Relaxed structures: NiAgAl3

One point defect at a time was put into NiAgAl3: Ni-on-Al antisite (next to 3 Ni); Ni vacancy. The perfect cell has 35 atoms. Its lattice was held, and the atoms relaxed.

NiAgAl3 (R3m), relaxed in r2SCAN+rVV10:
{"group": "R3m", "cell": {"a": 2.82, "c": 32.173}, "sites": [["Ag", "3a", 0, 0, 0.8042], ["Al", "3a", 0, 0, 0.4009], ["Al", "3a", 0, 0, 0.5928], ["Al", "3a", 0, 0, 0.9973], ["Ni", "3a", 0, 0, 0.2048]]}

A neutral Ni vacancy in NiAgAl3 (R3m), 35-atom cell, relaxed in r2SCAN:
{"group": "R3", "cell": {"a": 7.488, "c": 32.215}, "sites": [["Ag", "3a", 0, 0, 0.8016], ["Ag", "9b", 0.0451, 0.8073, 0.47], ["Ag", "9b", 0.143, 0.4292, 0.8087], ["Al", "3a", 0, 0, 0.4006], ["Al", "3a", 0, 0, 0.5959], ["Al", "3a", 0, 0, 0.9978], ["Al", "9b", 0.046, 0.8047, 0.6641], ["Al", "9b", 0.0476, 0.8124, 0.2546], ["Al", "9b", 0.0479, 0.812, 0.0688], ["Al", "9b", 0.1355, 0.431, 0.5934], ["Al", "9b", 0.1406, 0.427, 0.4005], ["Al", "9b", 0.1451, 0.4309, 0.9965], ["Ni", "9b", 0.0241, 0.8102, 0.8713], ["Ni", "9b", 0.1475, 0.453, 0.2055]]}

A neutral Ni vacancy in NiAgAl3 (R3m), 35-atom cell, relaxed in PBEsol:
{"group": "R3", "cell": {"a": 7.492, "c": 32.078}, "sites": [["Ag", "3a", 0, 0, 0.1989], ["Ag", "9b", 0.0464, 0.2371, 0.8576], ["Ag", "9b", 0.1394, 0.7105, 0.1964], ["Al", "3a", 0, 0, 0.0017], ["Al", "3a", 0, 0, 0.4041], ["Al", "3a", 0, 0, 0.5983], ["Al", "9b", 0.0388, 0.2354, 0.0731], ["Al", "9b", 0.0465, 0.2402, 0.2653], ["Al", "9b", 0.0475, 0.235, 0.6702], ["Al", "9b", 0.1368, 0.7115, 0.0023], ["Al", "9b", 0.1456, 0.7143, 0.5967], ["Al", "9b", 0.1478, 0.7152, 0.4146], ["Ni", "9b", 0.0187, 0.2093, 0.4616], ["Ni", "9b", 0.1498, 0.694, 0.7961]]}

A neutral Ni vacancy in NiAgAl3 (R3m), 35-atom cell, relaxed in r2SCAN+rVV10:
{"group": "R3", "cell": {"a": 7.461, "c": 32.173}, "sites": [["Ag", "3a", 0, 0, 0.1984], ["Ag", "9b", 0.047, 0.2372, 0.8578], ["Ag", "9b", 0.1407, 0.7118, 0.1966], ["Al", "3a", 0, 0, 0.0022], ["Al", "3a", 0, 0, 0.4042], ["Al", "3a", 0, 0, 0.5993], ["Al", "9b", 0.0383, 0.2357, 0.0733], ["Al", "9b", 0.0467, 0.2397, 0.266], ["Al", "9b", 0.0476, 0.2359, 0.6702], ["Al", "9b", 0.1381, 0.7126, 0.0026], ["Al", "9b", 0.1452, 0.7145, 0.5977], ["Al", "9b", 0.146, 0.7143, 0.4123], ["Ni", "9b", 0.0275, 0.2137, 0.4614], ["Ni", "9b", 0.1441, 0.6915, 0.7956]]}
